Crystal record: Si3Sb4 (P63)

Si3Sb4 was built from Si3N4 (P63/m) by replacing N by Sb, then relaxing it anew from a structure of space group P63.

Method
Quantum ESPRESSO relaxed the cell in PBEsol, with GBRV 1.5 ultrasoft PBEsol pseudopotentials, cutoffs of 40 Ry for the orbitals and 320 Ry for the density, and Gaussian smearing of 0.1 eV. That geometry also served for LAK (VASP). A copy was also relaxed with the machine-learned potential SevenNet-0 and PBE (VASP).

Computing times, on virtual CPUs of a shared server
Method | k-points | One run
PBEsol (Quantum ESPRESSO) | 3×3×7 | 2.4 min on 4 CPUs
PBE (VASP) | 3×3×7 | not given
LAK (VASP) | 3×3×7 | not given
SevenNet-0 | n/a | under 1 s on 1 CPU
One run is the wall time to compute the 14-atom cell from scratch, at fixed geometry with those k-points, plus any analysis of its bands, orbitals and charges, which differs between methods.

An atom moved by 1.2 Å as the cell relaxed, so its bonds may not be those that it was built with. The density of states is a broadened average over interpolated bands, and can be 20% or more from the value at the Fermi level itself.

Properties
Formation energy (eV/atom): PBEsol gives 0.367, SevenNet-0 gives 0.346, PBE gives 0.355
Volume per atom (Å³): PBEsol gives 31.43, SevenNet-0 gives 32.65, PBE gives 32.84
Bulk modulus (GPa): SevenNet-0 gives 34
Density of states within 0.4 eV of E_F (states/eV per atom): PBEsol gives 0.20, LAK gives 0.14, PBE gives 0.20

It has no band gap in PBEsol, and the states at the Fermi level are mainly Sb p and Si p.

Stability
At 0 K, SevenNet-0 finds it unstable, with imaginary vibration in a supercell of 56 atoms (down to 35i cm⁻¹). In PBEsol another structure, of space group Fd-3m, lies 23 meV/atom lower.

Structure
The crystal is hexagonal, P63 (No. 173), with a = 10.896 Å, c = 4.280 Å. Its sites are Sb 6c (0.0425, 0.4014, 0.303), 2b (2/3, 1/3, 0.462); Si 6c (0.3987, 0.2160, 0.303).